Trigonal In3Al3N4Sb2 from first principles

In3Al3N4Sb2 was built from In3Al3N4P2 (P3m1; itself made from InN by substitution) by replacing P by Sb.

VASP relaxed the cell in PBE+D3(BJ), with PBE PAW potentials (N, Al, In_d, Sb), a 520 eV cutoff, Gaussian smearing of 0.1 eV.

Computing times, on virtual CPUs of a shared server
Method | k-points | One run
PBE+D3(BJ) (VASP) | 11×11×2 | 3.7 min on 6 CPUs
r2SCAN+D3(BJ) (VASP) | 11×11×2 | 27 min on 6 CPUs
One run is the wall time to compute the 12-atom cell from scratch, at fixed geometry with those k-points, plus any analysis of its bands, orbitals and charges, which differs between methods.

A machine-learned potential finds that this structure, once disturbed, distorts and gains at least 31 meV per atom. The density of states is a broadened average over interpolated bands, and can be 20% or more from the value at the Fermi level itself.

Trigonal, P3m1 (No. 156), with a = 3.199 Å, c = 22.840 Å
N 1a (0, 0, 0.2026), 1b (1/3, 2/3, 0.3085), 1c (2/3, 1/3, 0.4462), 1a (0, 0, 0.5540)
Al 1b (1/3, 2/3, 0.2262), 1a (0, 0, 0.4703), 1b (1/3, 2/3, 0.5798)
Sb 1b (1/3, 2/3, 0.6995), 1c (2/3, 1/3, 0.9712)
In 1a (0, 0, 0.1038), 1c (2/3, 1/3, 0.3495), 1c (2/3, 1/3, 0.8383)

Formation energy (eV/atom): PBE+D3(BJ) gives −0.538
Volume per atom (Å³): PBE+D3(BJ) gives 16.87
Density of states within 0.4 eV of E_F (states/eV per atom): PBE+D3(BJ) gives 0.21

It has no band gap in PBE+D3(BJ), and the states at the Fermi level are mainly Sb p and In p.